Hg2Ga2S3Se (R3m)

Hg2Ga2S3Se was built from In2Ga2S3Se (R3m; itself made from GaS by substitution) by replacing In by Tl, then replacing Tl by Hg.

Method
r2SCAN+D3(BJ): meta-GGA DFT (VASP), gave the structure
HSE06+D3(BJ): hybrid DFT (VASP), at the r2SCAN+D3(BJ) geometry
rev-vdW-DF2: plane-wave DFT (VASP), relaxed for itself
N12-SX: hybrid DFT (VASP), at the r2SCAN+D3(BJ) geometry

Computing times, on virtual CPUs of a shared Intel Xeon server
Method | k-points | One run
r2SCAN+D3(BJ) (VASP) | 13×13×13 | 4.8 min on 16 CPUs
rev-vdW-DF2 (VASP) | 13×13×13 | 2.4 min on 16 CPUs
SCAN+rVV10 (VASP) | 13×13×13 | 5.8 min on 12 CPUs
N12-SX (VASP) | 4×4×4 | 10 min on 16 CPUs
HSE06+D3(BJ) (VASP) | 4×4×4 | 9.8 min on 16 CPUs
One run is the wall time to compute the 8-atom cell from scratch, at fixed geometry with those k-points, plus any analysis of its bands, orbitals and charges, which differs between methods. Semilocal runs correct the energies, forces and stresses of N12-SX (VASP) and HSE06+D3(BJ) (VASP) for a coarse k-mesh, and a single run's time leaves them out.

A machine-learned potential finds that this structure, once disturbed, distorts and gains at least 95 meV per atom. Spin-orbit coupling is left out of the properties listed below, though the crystal holds Hg. The formation energy's elemental references include the S8 molecule. N12-SX is a screened hybrid of the Minnesota family, on a nonseparable gradient form that was fitted to molecules and solids. The HSE06+D3(BJ) k-mesh is coarse, which can put its gap about 0.1 eV off.

Properties
Property | Method and value
Band gap (eV) | r2SCAN+D3(BJ) gives 0.04, HSE06+D3(BJ) gives 0.55, rev-vdW-DF2 gives 0.00, N12-SX gives 0.50
Formation energy (eV/atom) | r2SCAN+D3(BJ) gives −0.304, rev-vdW-DF2 gives −0.242
Volume per atom (Å³) | r2SCAN+D3(BJ) gives 25.65, rev-vdW-DF2 gives 26.15
Harmonic-mean electron mass (m_e) | HSE06+D3(BJ) gives 0.124
Harmonic-mean hole mass (m_e) | HSE06+D3(BJ) gives 0.59

The r2SCAN+D3(BJ) gap is so narrow that the bands may be crossed or inverted.

Structure
Trigonal, R3m (No. 160, hexagonal axes), with a = 4.054 Å, c = 43.245 Å
S 3a (0, 0, 0.6206), 3a (0, 0, 0.3820), 3a (0, 0, 0.1178)
Ga 3a (0, 0, 0.5255), 3a (0, 0, 0.4693)
Se 3a (0, 0, 0.8818)
Hg 3a (0, 0, 0.9663), 3a (0, 0, 0.0369)

Hg has 3 S at 2.40 Å.